EuPt2S2Se (P41212)

The starting structure is that of BaPt2S3 (P41212), with Ba replaced by Eu, and the S on one of its sites replaced by Se.

Method
VASP relaxed the atoms and the lattice in PBE+U, with PBE PAW potentials (S, Se, Eu, Pt), a 520 eV cutoff, Gaussian smearing of 0.05 eV, U = 6 eV on Eu f and 3×3×2 k-points along the computed cell's own vectors. The spins are collinear and spin–orbit coupling is left out, so no moment has an orbital part. An atom's moment is the part within a sphere round it, so the atoms' moments needn't add up to the cell's. In a test, a search of spin orders like the one below ended with antiparallel spins for three in four known antiferromagnets, and with parallel ones for seven in eight ferromagnets.

Computing times, on virtual CPUs of a shared Intel Xeon server
Method | k-points | Work | Runs | Total CPU time
PBE+U (VASP) | 3×3×2 | 1 cell of 24 atoms, relaxed | 7 | 11 h
A total includes any relaxation, mostly from another method's geometry, and further runs for band edges, spin states, other properties or references, whose cells and meshes can differ.

The atoms moved far, or the cell changed much in shape, as it relaxed. So its bonds may not be those of the starting structure. The PBE+U formation energy is against the pure elements, each relaxed by the same method. It includes the fitted corrections of Wang et al. (2021) that the Materials Project uses: −0.503 eV for each S and −0.472 eV for each Se. In a test on known compounds, such values lay typically 0.05 eV per atom from measured enthalpies, and over 0.18 in one case of ten. It doesn't show whether the crystal is stable against other compounds.

Structure
The crystal is tetragonal (P41212). Its 24-atom cell in fractional coordinates:
a, b, c = 7.272, 7.272, 12.286 Å; α, β, γ = 90°, 90°, 90°
S 0.2699 0.7582 0.5011
S 0.7301 0.2418 0.0011
S 0.7582 0.2699 0.4989
S 0.2582 0.2301 0.2511
S 0.7418 0.7699 0.7511
S 0.2301 0.2582 0.7489
S 0.7699 0.7418 0.2489
S 0.2418 0.7301 0.9989
Se 0.2348 0.2348 0
Se 0.7652 0.7652 0.5
Se 0.7348 0.2652 0.75
Se 0.2652 0.7348 0.25
Eu 0.8486 0.8486 0
Eu 0.3486 0.6514 0.75
Eu 0.6514 0.3486 0.25
Eu 0.1514 0.1514 0.5
Pt 0.7496 0.0174 0.6234
Pt 0.9826 0.2504 0.8766
Pt 0.0174 0.7496 0.3766
Pt 0.2496 0.4826 0.1266
Pt 0.7504 0.5174 0.6266
Pt 0.4826 0.2496 0.8734
Pt 0.5174 0.7504 0.3734
Pt 0.2504 0.9826 0.1234

Spin moments in μB, in the same order of atoms:
PBE+U: −0.02 −0.02 −0.02 −0.02 −0.02 −0.02 −0.02 −0.02 0.00 0.00 0.00 0.00 6.74 6.74 6.74 6.74 −0.01 −0.01 −0.01 −0.01 −0.01 −0.01 −0.01 −0.01

Results
Property | Method and value
Net spin moment of the 24-atom cell | PBE+U gives 28.00 μB
Formation energy | PBE+U gives −1.053 eV/atom
Volume | PBE+U gives 27.07 Å³ per atom

In PBE+U the state given has parallel spins, and a gap at the computed k-points. Its spins started with sizes of 7 μB on Eu. The crystal was first relaxed from a start with parallel spins, and two other patterns of signs were then tried at that geometry. The first state is the one given. The nearest other had antiparallel spins that don't cancel, with a net moment of 14.00 μB for this cell, and lay within 1 meV per atom of Eu of it, above or below. So small a difference leaves the true order open. The relaxation kept the symmetry of the atoms and their starting spins. Any distortions of under 0.02 Å were then averaged out.